Relaxed structures: BaPbHf2O6

In BaPbHf2O6, one Hf atom in 6 was replaced by Zr, Nb or In. All runs used one cell of 30 atoms, in which the atoms and the lattice relaxed.

BaPbHf2O6 (Amm2), relaxed in r2SCAN:
{"group": "Amm2", "cell": {"a": 8.31, "b": 5.872, "c": 5.927}, "sites": [["Ba", "2b", 0.5, 0, 0.0007], ["Hf", "4c", 0.2494, 0, 0.5021], ["O", "2a", 0, 0, 0.4656], ["O", "2b", 0.5, 0, 0.492], ["O", "8f", 0.2504, 0.2421, 0.2334], ["Pb", "2a", 0, 0, 0.0637]]}

Zr substituting for Hf in BaPbHf2O6 (Amm2), 1 in 6, relaxed in r2SCAN:
30
Lattice="0.0004 0 -5.9359 -8.3209 0 0.0006 -0.0002 8.8215 2.9679" pbc="T T T"
Ba -4.154 0 -5.923
Pb -8.155 0 -5.55
O -6.256 1.412 -4.583
O -2.116 1.455 -4.516
O -0.006 0 -3.183
O -0.002 5.861 -3.175
O -4.154 0 -3.031
Hf -2.067 0 -2.963
Ba -4.171 2.938 -2.964
Hf -6.249 5.861 -2.967
O -4.155 5.854 -3.01
Zr -6.243 0 -2.923
Hf -2.083 5.909 -2.95
Pb -0.1 3.002 -2.595
O -6.198 1.512 -1.558
O -2.094 1.515 -1.575
O -2.044 4.337 -1.622
O -6.225 4.373 -1.573
O -6.256 7.41 -1.615
O -2.117 7.367 -1.548
O -0.002 2.961 -0.207
Hf -2.083 2.913 0.018
Hf -6.249 2.96 0.001
O -4.155 2.967 -0.042
Ba -4.171 5.884 0.004
Pb -0.1 5.82 0.373
O -2.044 4.485 1.346
O -6.226 4.449 1.395
O -6.198 7.309 1.41
O -2.094 7.307 1.393

Zr substituting for Hf in BaPbHf2O6 (Amm2), 1 in 6, relaxed in PBEsol:
30
Lattice="-0.0001 0 -5.9131 -8.2829 0 -0.0001 0 8.7816 2.9565" pbc="T T T"
Ba -4.135 0 -5.885
Pb -8.129 0 -5.526
O -6.224 1.404 -4.561
O -2.11 1.444 -4.499
O -0.005 0 -3.155
O -0.002 5.854 -3.164
O -4.138 0 -3.051
Hf -6.218 5.841 -2.953
O -4.139 5.808 -2.996
Zr -6.211 0 -2.909
Hf -2.062 0 -2.943
Ba -4.147 2.922 -2.937
Hf -2.073 5.883 -2.938
Pb -0.084 3 -2.598
O -6.142 1.507 -1.553
O -2.12 1.508 -1.566
O -6.214 4.337 -1.583
O -2.028 4.308 -1.622
O -6.224 7.378 -1.605
O -2.109 7.338 -1.543
O -0.002 2.927 -0.208
Hf -6.218 2.941 0.004
Hf -2.073 2.899 0.018
O -4.139 2.974 -0.039
Ba -4.147 5.86 0.019
Pb -0.084 5.781 0.358
O -2.027 4.474 1.334
O -6.214 4.445 1.374
O -6.142 7.275 1.404
O -2.119 7.274 1.391

Nb substituting for Hf in BaPbHf2O6 (Amm2), 1 in 6, relaxed in r2SCAN:
30
Lattice="0.0018 0 -5.9151 -8.2872 0 0.0025 -0.0009 8.7719 2.9575" pbc="T T T"
Pb -8.049 0 -5.621
O -6.211 1.405 -4.493
O -2.125 1.454 -4.487
O -0.003 5.892 -3.158
O -8.236 0 -3.111
O -4.173 0 -2.989
Hf -2.027 0 -2.979
Ba -4.17 2.904 -2.965
Hf -6.228 5.843 -2.965
O -4.149 5.827 -3.008
Nb -6.19 0 -2.946
Hf -2.073 5.874 -2.949
Pb -0.101 2.946 -2.605
O -2.09 1.498 -1.569
O -6.225 4.335 -1.575
O -2.023 4.309 -1.617
O -6.198 1.418 -1.519
O -2.126 7.318 -1.529
O -6.212 7.367 -1.535
O -0.004 2.88 -0.2
O -4.149 2.945 -0.05
Ba -4.127 0 -0.022
Hf -6.229 2.929 -0.008
Hf -2.074 2.898 0.008
Ba -4.171 5.868 -0.007
Pb -0.102 5.826 0.352
O -2.024 4.463 1.341
O -6.226 4.437 1.383
O -2.091 7.274 1.388
O -6.199 7.354 1.439

Nb substituting for Hf in BaPbHf2O6 (Amm2), 1 in 6, relaxed in PBEsol:
30
Lattice="0.0013 0 -5.8833 -8.2501 0 0.0018 -0.0007 8.7317 2.9416" pbc="T T T"
Pb -8.032 0 -5.615
O -2.14 1.45 -4.455
O -6.164 1.407 -4.449
O -8.193 0 -3.064
O -0.003 5.948 -3.138
O -4.157 0 -2.987
Hf -2.017 0 -2.959
O -4.134 5.749 -2.986
Nb -6.146 0 -2.936
Ba -4.136 2.884 -2.94
Hf -6.2 5.828 -2.95
Hf -2.06 5.848 -2.939
Pb -0.06 2.943 -2.612
O -6.262 4.292 -1.59
O -1.977 4.28 -1.615
O -6.138 1.407 -1.51
O -2.142 1.481 -1.548
O -6.165 7.324 -1.508
O -2.141 7.282 -1.514
O -0.004 2.784 -0.196
Ba -4.102 0 -0.023
Hf -6.201 2.904 -0.008
Hf -2.06 2.884 0.002
O -4.135 2.983 -0.044
Ba -4.137 5.847 0.001
Pb -0.061 5.788 0.329
O -1.977 4.452 1.327
O -6.263 4.439 1.352
O -6.139 7.325 1.431
O -2.143 7.251 1.394

In substituting for Hf in BaPbHf2O6 (Amm2), 1 in 6, spin-polarized, relaxed in r2SCAN:
30
Lattice="-0.0149 0 -5.9388 -8.3306 0 -0.0208 0.0074 8.8556 2.9694" pbc="T T T"
Pb -8.063 0 -5.618
O -6.306 1.398 -4.681
O -2.17 1.447 -4.557
O -6.099 4.374 -4.45
O -0.031 0 -3.242
O -0.022 5.763 -3.157
O -4.182 6.036 -3.093
In -6.233 0 -2.996
Hf -2.075 0 -3.034
Ba -4.169 2.925 -2.963
Hf -6.256 5.836 -2.961
O -4.116 0 -2.869
Hf -2.089 5.862 -2.945
Pb -8.319 2.69 -2.581
O -6.299 7.457 -1.711
O -6.433 1.629 -1.631
O -1.947 1.557 -1.628
O -2.163 7.409 -1.588
O -2.269 4.434 -1.521
O -6.091 4.482 -1.481
O -0.014 3.093 -0.188
O -4.175 2.819 -0.124
Ba -4.142 0 -0.015
Hf -6.249 3.019 0.008
Hf -2.082 2.993 0.025
Ba -4.162 5.93 0.007
Pb -8.312 6.166 0.389
O -6.426 7.227 1.338
O -1.94 7.298 1.342
O -2.261 4.422 1.448

In substituting for Hf in BaPbHf2O6 (Amm2), 1 in 6, spin-polarized, relaxed in PBEsol:
30
Lattice="-0.016 0 -5.9106 -8.2938 0 -0.0224 0.008 8.8172 2.9553" pbc="T T T"
Ba -4.135 0 -5.912
Pb -8.022 0 -5.619
O -6.271 1.391 -4.659
O -2.174 1.441 -4.53
O -6.039 4.347 -4.422
O -0.032 0 -3.242
O -0.022 5.687 -3.135
O -4.164 6.037 -3.1
In -6.209 0 -2.975
Hf -2.06 0 -3.007
Hf -6.226 5.812 -2.952
Ba -4.148 2.91 -2.943
Hf -2.084 5.842 -2.935
O -4.097 0 -2.822
Pb -8.29 2.708 -2.598
O -6.263 7.427 -1.703
O -6.425 1.628 -1.62
O -1.926 1.554 -1.613
O -2.166 7.377 -1.575
O -2.288 4.413 -1.515
O -6.031 4.471 -1.467
O -0.014 3.13 -0.179
O -4.156 2.78 -0.145
Hf -6.218 3.005 0.003
Hf -2.076 2.975 0.02
Ba -4.14 5.907 0.012
Pb -8.282 6.109 0.357
O -6.417 7.189 1.335
O -1.918 7.263 1.342
O -2.28 4.404 1.44
